Relaxed structures: LiAuF6

Biaxial strain was applied to LiAuF6 in the (0001) plane. Positive strain is tensile. The atoms and the rest of the lattice relaxed, so that the only stress is the imposed one.

LiAuF6 (R-3), relaxed in r2SCAN (our DFT code):
{"group": "R-3", "cell": {"a": 4.963, "c": 13.648}, "sites": [["Au", "3a", 0, 0, 0], ["F", "18f", 0.0125, 0.3618, 0.748], ["Li", "3b", 0, 0, 0.5]]}

LiAuF6 (R-3), relaxed in LDA (SIESTA):
{"group": "R-3", "cell": {"a": 4.71, "c": 13.211}, "sites": [["Au", "3a", 0, 0, 0], ["F", "18f", 0.0057, 0.345, 0.4175], ["Li", "3b", 0, 0, 0.5]]}

LiAuF6 (R-3), -1.6% biaxial strain in the (0001) plane, relaxed in PBEsol (our DFT code):
{"group": "R-3", "cell": {"a": 4.99, "c": 13.802}, "sites": [["Au", "3a", 0, 0, 0], ["F", "18f", 0.014, 0.365, 0.7475], ["Li", "3b", 0, 0, 0.5]]}

LiAuF6 (R-3), -1.6% biaxial strain in the (0001) plane, relaxed in r2SCAN (our DFT code):
{"group": "R-3", "cell": {"a": 4.884, "c": 13.802}, "sites": [["Au", "3a", 0, 0, 0], ["F", "18f", 0.0109, 0.322, 0.0811], ["Li", "3b", 0, 0, 0.5]]}

LiAuF6 (R-3), -1.6% biaxial strain in the (0001) plane, relaxed in LDA (SIESTA):
{"group": "R-3", "cell": {"a": 4.635, "c": 13.434}, "sites": [["Au", "3a", 0, 0, 0], ["F", "18f", 0.0041, 0.3239, 0.7505], ["Li", "3b", 0, 0, 0.5]]}

LiAuF6 (R-3), -0.8% biaxial strain in the (0001) plane, relaxed in PBEsol (our DFT code):
{"group": "R-3", "cell": {"a": 5.03, "c": 13.725}, "sites": [["Au", "3a", 0, 0, 0], ["F", "18f", 0.0146, 0.6461, 0.7477], ["Li", "3b", 0, 0, 0.5]]}

LiAuF6 (R-3), -0.8% biaxial strain in the (0001) plane, relaxed in r2SCAN (our DFT code):
{"group": "R-3", "cell": {"a": 4.924, "c": 13.723}, "sites": [["Au", "3a", 0, 0, 0], ["F", "18f", 0.012, 0.6534, 0.7479], ["Li", "3b", 0, 0, 0.5]]}

LiAuF6 (R-3), -0.8% biaxial strain in the (0001) plane, relaxed in LDA (SIESTA):
{"group": "R-3", "cell": {"a": 4.672, "c": 13.321}, "sites": [["Au", "3a", 0, 0, 0], ["F", "18f", 0.0051, 0.3258, 0.7506], ["Li", "3b", 0, 0, 0.5]]}

LiAuF6 (R-3), +0.8% biaxial strain in the (0001) plane, relaxed in PBEsol (our DFT code):
{"group": "R-3", "cell": {"a": 5.111, "c": 13.571}, "sites": [["Au", "3a", 0, 0, 0], ["F", "18f", 0.0158, 0.6402, 0.748], ["Li", "3b", 0, 0, 0.5]]}

LiAuF6 (R-3), +0.8% biaxial strain in the (0001) plane, relaxed in r2SCAN (our DFT code):
{"group": "R-3", "cell": {"a": 5.003, "c": 13.568}, "sites": [["Au", "3a", 0, 0, 0], ["F", "18f", 0.0132, 0.6481, 0.7482], ["Li", "3b", 0, 0, 0.5]]}

LiAuF6 (R-3), +0.8% biaxial strain in the (0001) plane, relaxed in LDA (SIESTA):
{"group": "R-3", "cell": {"a": 4.748, "c": 13.108}, "sites": [["Au", "3a", 0, 0, 0], ["F", "18f", 0.0036, 0.6598, 0.4176], ["Li", "3b", 0, 0, 0.5]]}

LiAuF6 (R-3), +1.6% biaxial strain in the (0001) plane, relaxed in PBEsol (our DFT code) (doubtful):
{"group": "R-3", "cell": {"a": 5.152, "c": 13.497}, "sites": [["Au", "3a", 0, 0, 0], ["F", "18f", 0.0164, 0.6372, 0.7482], ["Li", "3b", 0, 0, 0.5]]}

LiAuF6 (R-3), +1.6% biaxial strain in the (0001) plane, relaxed in r2SCAN (our DFT code):
{"group": "R-3", "cell": {"a": 5.043, "c": 13.496}, "sites": [["Au", "3a", 0, 0, 0], ["F", "18f", 0.0137, 0.6451, 0.7483], ["Li", "3b", 0, 0, 0.5]]}

LiAuF6 (R-3), +1.6% biaxial strain in the (0001) plane, relaxed in LDA (SIESTA):
{"group": "R-3", "cell": {"a": 4.785, "c": 12.999}, "sites": [["Au", "3a", 0, 0, 0], ["F", "18f", 0.0016, 0.3426, 0.4178], ["Li", "3b", 0, 0, 0.5]]}

LiAuF6 (R-3), +1.6% biaxial strain in the (0001) plane, other dimensions held, relaxed in PBEsol (our DFT code):
{"group": "R-3", "cell": {"a": 5.152, "c": 13.646}, "sites": [["Au", "3a", 0, 0, 0], ["F", "18f", 0.0164, 0.6358, 0.7477], ["Li", "3b", 0, 0, 0.5]]}

LiAuF6 (R-3), +1.6% biaxial strain in the (0001) plane, other dimensions held, relaxed in r2SCAN (our DFT code):
{"group": "R-3", "cell": {"a": 5.043, "c": 13.649}, "sites": [["Au", "3a", 0, 0, 0], ["F", "18f", 0.0139, 0.6439, 0.7478], ["Li", "3b", 0, 0, 0.5]]}

LiAuF6 (R-3), +1.6% biaxial strain in the (0001) plane, other dimensions held, relaxed in LDA (SIESTA):
{"group": "R-3", "cell": {"a": 4.785, "c": 13.213}, "sites": [["Au", "3a", 0, 0, 0], ["F", "18f", 0.0003, 0.6583, 0.5827], ["Li", "3b", 0, 0, 0.5]]}
